Nb2CO2 (R-3m)

Nb2CO2 was built from Nb2CS2 (R-3m) by replacing S by O.

How was it computed?
We optimised the atoms and lattice with plane-wave r2SCAN+D3(BJ) in VASP, keeping the symmetry. We then ran RPA@r2SCAN (VASP) on the result.

Computing times, on virtual CPUs of a shared AMD EPYC server
Method | k-points | One run
r2SCAN+D3(BJ) (VASP) | 14×14×14 | not given
RPA@r2SCAN (VASP) | n/a | not given
PBEsol+DMFT (w2dynamics) | 12×12×12 | 15 min on 8 CPUs
One run is the wall time to compute the 5-atom cell from scratch, at fixed geometry with those k-points, plus any analysis of its bands, orbitals and charges, which differs between methods. The RPA's time for a cell covers about twenty starts of its program, on the primitive cell and several k-meshes, which count as one run. DMFT's k-points and times are for primitive cells, which can have fewer atoms, and one run covers its bands and all the iterations of its loop.

The formation energy's elemental references include diamond-cubic C. The RPA's numerical error is about 5 meV per atom in a crystal with a clear gap and 15 in one without, or at times three times that, so it doesn't resolve smaller differences. The density of states is a broadened average over interpolated bands, and can be 20% or more from the value at the Fermi level itself.

Where are the atoms?
The crystal is trigonal (R-3m). Its primitive cell in extended XYZ format, in Å:
5
Lattice="-1.5605 -2.7028 0 -1.5605 2.7028 0 1.5605 0.9009 -7.038" pbc="T T T"
C 0 0 0
O 0 0 -4.736
O -1.56 0.901 -2.302
Nb -1.56 -0.901 -1.253
Nb 0 1.802 -5.785

What does the calculation predict?
Method | Formation energy (eV/atom) | Volume per atom (Å³) | Density of states at E_F (states/eV per atom)
r2SCAN+D3(BJ) | −1.851 | 11.87 | 0.19
RPA@r2SCAN | −1.722 | n/a | n/a

It has no band gap in r2SCAN+D3(BJ), and the states at the Fermi level are mainly Nb d. Dynamical mean-field theory (PBEsol+DMFT in w2dynamics; U = 3.1 eV and J = 0.48 eV on Nb d; a static U of 8 eV on O p) describes the paramagnet at 600 K. Such results depend on U and J, and some true Mott insulators stay metals. The paramagnet is a Fermi liquid. It has a mass enhancement of 1.1 and no large unscreened d moment.